Computed properties of W2VSnSe8 (P3m1)

W2VSnSe8 was built from W2VSnS8 (P3m1; itself made from SnS2 by substitution) by replacing S by Se.

rev-vdW-DF2: plane-wave DFT (VASP), gave the structure
rMS-RPBEl: meta-GGA DFT (VASP), at the rev-vdW-DF2 geometry
r2SCAN+rVV10: meta-GGA DFT (VASP), relaxed for itself

Computing times, on virtual CPUs of a shared Intel Xeon server
Method | k-points | One run
rev-vdW-DF2 (VASP) | 10×10×1 | not given
rMS-RPBEl (VASP) | 10×10×1 | not given
r2SCAN+rVV10 (VASP) | 10×10×1 | not given
PBEsol+DMFT (w2dynamics) | 12×12×2 | 13 min on 8 CPUs
One run is the wall time to compute the 12-atom cell from scratch, at fixed geometry with those k-points, plus any analysis of its bands, orbitals and charges, which differs between methods. DMFT's k-points and times are for primitive cells, which can have fewer atoms, and one run covers its bands and all the iterations of its loop.

A machine-learned potential finds that this structure, once disturbed, distorts and gains at least 89 meV per atom. rMS-RPBEl is a regularised meta-GGA “made simple”, meant for molecules on metals. The density of states is a broadened average over interpolated bands, and can be 20% or more from the value at the Fermi level itself. The spins were started parallel, and another order may lie lower.

data_W2VSnSe8
_symmetry_space_group_name_H-M 'P3m1'
_symmetry_Int_Tables_number 156
_cell_length_a 3.491
_cell_length_b 3.491
_cell_length_c 24.924
_cell_angle_alpha 90
_cell_angle_beta 90
_cell_angle_gamma 120
loop_
_atom_site_label
_atom_site_fract_x
_atom_site_fract_y
_atom_site_fract_z
Se1 0 0 0.3809
Se2 0.6667 0.3333 0.1297
Se3 0.3333 0.6667 0.9912
Se4 0.3333 0.6667 0.2514
Se5 0 0 0.8691
Se6 0.6667 0.3333 0.6295
Se7 0.3333 0.6667 0.5001
Se8 0.3333 0.6667 0.7481
V1 0.6667 0.3333 0.8088
Sn1 0 0 0.0603
W1 0.6667 0.3333 0.3161
W2 0 0 0.5648

Property | rev-vdW-DF2 | rMS-RPBEl | r2SCAN+rVV10
Formation energy (eV/atom) | −0.323 | n/a | −0.410
Spin moment per atom (μB) | 0.08 | 0.10 | 0.10
Volume per atom (Å³) | 21.92 | n/a | 22.26
Density of states within 0.4 eV of E_F (states/eV per atom) | 0.54 | 0.42 | 0.41

It has no band gap in rev-vdW-DF2, and the states at the Fermi level are mainly V d, W d and Se p. The hybrid HSE06 in the program VASP has no result, as it failed a test of convergence. Dynamical mean-field theory (PBEsol+DMFT in w2dynamics; U = 4.9 eV and J = 0.64 eV on V d; a static U of 3 eV on Se p) describes the paramagnet at 600 K. Such results depend on U and J, and some true Mott insulators stay metals. The paramagnet is a metal whose quasiparticles are damped, so its mass enhancement is rough. It has a mass enhancement of 1.6 and unscreened d moments of up to 0.9 μB.